Crystal record: TlInAsI (Fmmm)

The starting structure is that of TlInTe2 (I4/mcm), with Te replaced by equal parts of As and I in one ordered arrangement.

Method
GPAW relaxed the cell in PBE, with GPAW's PBE PAW data sets, plane waves to 550 eV, Gaussian smearing of 0.1 eV. A copy was also relaxed with the machine-learned potential PET-OMat-S.

Computing times, on virtual CPUs of a shared server
Method | k-points | One run
PBE (GPAW) | 7×7×7 | 2.8 min on 8 CPUs
SCAN (VASP) | 7×7×7 | not given
PET-OMat-S | n/a | under 1 s on 1 CPU
One run is the wall time to compute the 8-atom cell from scratch, at fixed geometry with those k-points, plus any analysis of its bands, orbitals and charges, which differs between methods.

A machine-learned potential finds that this structure, once disturbed, distorts and gains at least 21 meV per atom. The density of states is a broadened average over interpolated bands, and can be 20% or more from the value at the Fermi level itself. The orbitals' densities at the program's own Fermi level add up to more than the PBE density of states. Two such values in three are over 10% too low, and some by half. The formation energy's elemental references include the I2 molecule.

Structure
The crystal is orthorhombic (Fmmm). Its primitive cell in extended XYZ format, in Å:
8
Lattice="0 6.1733 5.792 3.7337 0 5.792 3.7337 6.1733 0" pbc="T T T"
As 3.734 8.383 5.792
As 3.734 3.964 5.792
In 2.226 6.173 5.792
In 5.241 6.173 5.792
I 3.734 6.173 2.048
I 3.734 6.173 9.536
Tl 5.6 9.26 8.688
Tl 1.867 3.087 2.896

Properties
Formation energy (eV/atom): PBE gives −0.198, PET-OMat-S gives −0.212
Volume per atom (Å³): PBE gives 33.37, PET-OMat-S gives 33.47
Density of states at E_F (states/eV per atom): PBE gives 0.13
Highest phonon at Γ (cm⁻¹): PET-OMat-S gives 203

It has no band gap in PBE. Local-orbital LDA in the program CP2K disagrees on the volume per atom, giving 29.34 Å³.

Stability
At 0 K, local-orbital LDA in the program CP2K finds a vibration that is very soft or unstable.